Monoclinic Pd4CuSn from first principles

The starting structure is a calculated one from the Alexandria database (agm003735042).

Method
We optimised the atoms and lattice with plane-wave r2SCAN in our DFT code, keeping the symmetry. We then ran the hybrid HSE06 (our DFT code) on the result. For comparison we relaxed it with PBEsol (our DFT code) and the machine-learned potential PET-MAD-S 1.6.

Computing times, on virtual CPUs of a shared AMD EPYC server
Method | k-points | One run
r2SCAN (our DFT code) | 9×9×8 | 82 s on 1 CPU
r2SCAN (VASP) | 9×9×8 | not given
PBEsol (our DFT code) | 9×9×8 | 64 s on 1 CPU
r2SCAN+SOC (our DFT code) | 9×9×8 | 2 min on 2 CPUs
HSE06 (our DFT code) | 9×9×8 | 65 s on 8 CPUs
PET-MAD-S 1.6 | n/a | under 1 s on 1 CPU
One run is the wall time to compute the 6-atom cell from scratch, at fixed geometry with those k-points, plus any analysis of its bands, orbitals and charges, which differs between methods.

HSE06 tends to make a metal's bands too wide and its moments too large, so a GGA is often nearer to measurement. The density of states is a broadened average over interpolated bands, and can be 20% or more from the value at the Fermi level itself.

Properties
Formation energy (eV/atom): r2SCAN gives −0.335, PBEsol gives −0.344, PET-MAD-S 1.6 gives −0.327
Volume per atom (Å³): r2SCAN gives 15.20, PBEsol gives 14.88, PET-MAD-S 1.6 gives 15.33
Bulk modulus (GPa): PBEsol gives 179, PET-MAD-S 1.6 gives 138
Density of states at E_F (states/eV per atom): r2SCAN gives 0.39, HSE06 gives 0.30, PBEsol gives 0.43
Shear modulus (GPa): PBEsol gives 40, PET-MAD-S 1.6 gives 38
Debye temperature from elasticity (K): PBEsol gives 258, PET-MAD-S 1.6 gives 253
Highest phonon at Γ (cm⁻¹): PBEsol gives 221, PET-MAD-S 1.6 gives 199

It has no band gap in r2SCAN. It has none in HSE06 either.

Stability
At 0 K, PBEsol finds no imaginary vibration at the zone centre.

Structure
The crystal is monoclinic (C2/m). Its primitive cell in POSCAR format:
Pd4CuSn
1.0
2.3218 -4.3771 0.0008
2.3218 4.3771 0.0008
-1.107 0 4.4878
Cu Pd Sn
1 4 1
Direct
0 0 0
0.6624 0.3376 0
0.3376 0.6624 0
0.8406 0.1594 0.5
0.1594 0.8406 0.5
0.5 0.5 0.5